Relaxed structures: La6Al2NO

Biaxial strain was applied to La6Al2NO in the (110) plane. Positive strain is tensile. The atoms and the rest of the lattice relaxed, so that the only stress is the imposed one.

La6Al2NO (Fm-3m), relaxed in r2SCAN (VASP):
{"group": "Fm-3m", "cell": {"a": 10.125}, "sites": [["Al", "8c", 0.25, 0.25, 0.25], ["La", "24e", 0, 0, 0.252], ["N", "4b", 0, 0, 0.5], ["O", "4a", 0, 0, 0]]}

La6Al2NO (Fm-3m), -1% biaxial strain in the (110) plane, relaxed in r2SCAN (VASP):
{"group": "Immm", "cell": {"a": 7.088, "b": 7.207, "c": 10.025}, "sites": [["Al", "4j", 0, 0.5, 0.25], ["La", "4i", 0, 0, 0.2517], ["La", "8n", 0.2482, 0.2478, 0.5], ["N", "2c", 0, 0, 0.5], ["O", "2a", 0, 0, 0]]}

La6Al2NO (Fm-3m), -1% biaxial strain in the (110) plane, relaxed in PBEsol (VASP):
{"group": "Immm", "cell": {"a": 6.995, "b": 7.118, "c": 9.893}, "sites": [["Al", "4j", 0, 0.5, 0.2501], ["La", "4i", 0, 0, 0.2514], ["La", "8n", 0.2484, 0.248, 0.5], ["N", "2c", 0, 0, 0.5], ["O", "2a", 0, 0, 0]]}

La6Al2NO (Fm-3m), -2% biaxial strain in the (110) plane, relaxed in r2SCAN (VASP):
{"group": "Immm", "cell": {"a": 7.017, "b": 7.259, "c": 9.923}, "sites": [["Al", "4j", 0, 0.5, 0.2501], ["La", "4i", 0, 0, 0.2514], ["La", "8n", 0.2484, 0.2476, 0.5], ["N", "2c", 0, 0, 0.5], ["O", "2a", 0, 0, 0]]}

La6Al2NO (Fm-3m), -2% biaxial strain in the (110) plane, relaxed in PBEsol (VASP):
{"group": "Immm", "cell": {"a": 6.925, "b": 7.173, "c": 9.793}, "sites": [["Al", "4j", 0, 0.5, 0.2502], ["La", "4i", 0, 0, 0.2511], ["La", "8n", 0.2485, 0.2478, 0.5], ["N", "2c", 0, 0, 0.5], ["O", "2a", 0, 0, 0]]}

La6Al2NO (Fm-3m), -3% biaxial strain in the (110) plane, relaxed in r2SCAN (VASP):
{"group": "Immm", "cell": {"a": 6.945, "b": 7.313, "c": 9.822}, "sites": [["Al", "4j", 0, 0.5, 0.2502], ["La", "4i", 0, 0, 0.2511], ["La", "8n", 0.2486, 0.2473, 0.5], ["N", "2c", 0, 0, 0.5], ["O", "2a", 0, 0, 0]]}

La6Al2NO (Fm-3m), -3% biaxial strain in the (110) plane, relaxed in PBEsol (VASP):
{"group": "Immm", "cell": {"a": 6.854, "b": 7.231, "c": 9.693}, "sites": [["Al", "4j", 0, 0.5, 0.2502], ["La", "4i", 0, 0, 0.2508], ["La", "8n", 0.2487, 0.2475, 0.5], ["N", "2c", 0, 0, 0.5], ["O", "2a", 0, 0, 0]]}

La6Al2NO (Fm-3m), -3% biaxial strain in the (110) plane, other dimensions held, relaxed in r2SCAN (VASP):
{"group": "Immm", "cell": {"a": 6.945, "b": 7.16, "c": 9.822}, "sites": [["Al", "4j", 0, 0.5, 0.2501], ["La", "4i", 0, 0, 0.2513], ["La", "8n", 0.2486, 0.2479, 0.5], ["N", "2c", 0, 0, 0.5], ["O", "2a", 0, 0, 0]]}

La6Al2NO (Fm-3m), -3% biaxial strain in the (110) plane, other dimensions held, relaxed in PBEsol (VASP):
{"group": "Immm", "cell": {"a": 6.854, "b": 7.066, "c": 9.693}, "sites": [["Al", "4j", 0, 0.5, 0.2502], ["La", "4i", 0, 0, 0.251], ["La", "8n", 0.2487, 0.2481, 0.5], ["N", "2c", 0, 0, 0.5], ["O", "2a", 0, 0, 0]]}
